SbI4 (Imma)

The starting structure is that of BiI4 (Imma), with Bi replaced by Sb.

The geometry is from PBE+D3(BJ) (Quantum ESPRESSO, 40 Ry cutoff) under symmetry constraints.

Computing times, on virtual CPUs of a shared server
Method | k-points | One run
PBE+D3(BJ) (Quantum ESPRESSO) | 5×5×5 | 2.4 min on 4 CPUs
r2SCAN+rVV10 (VASP) | 5×5×5 | not given
One run is the wall time to compute the 10-atom cell from scratch, at fixed geometry with those k-points, plus any analysis of its bands, orbitals and charges, which differs between methods.

The density of states is a broadened average over interpolated bands, and can be 20% or more from the value at the Fermi level itself. The orbitals' densities at the program's own Fermi level add up to more than the PBE+D3(BJ) density of states. Two such values in three are over 10% too low, and some by half. The formation energy's elemental references include the I2 molecule.

The crystal is orthorhombic (Imma). Its primitive cell in POSCAR format:
SbI4
1.0
-4.27 4.2065 5.3564
4.27 -4.2065 5.3564
4.27 4.2065 -5.3564
Sb I
2 8
Direct
0.5 0 0
0.5 0.5 0.5
0.7764 0.8296 0.5532
0.7764 0.2233 0.9468
0.6969 0.6976 0.9993
0.1984 0.6976 0.5007
0.8016 0.3024 0.4993
0.2236 0.7767 0.0532
0.3031 0.3024 0.0007
0.2236 0.1704 0.4468

Formation energy (eV/atom): PBE+D3(BJ) gives −0.498
Volume per atom (Å³): PBE+D3(BJ) gives 38.48
Density of states within 0.4 eV of E_F (states/eV per atom): PBE+D3(BJ) gives 0.70

It has no band gap in PBE+D3(BJ), and the states at the Fermi level are mainly I p.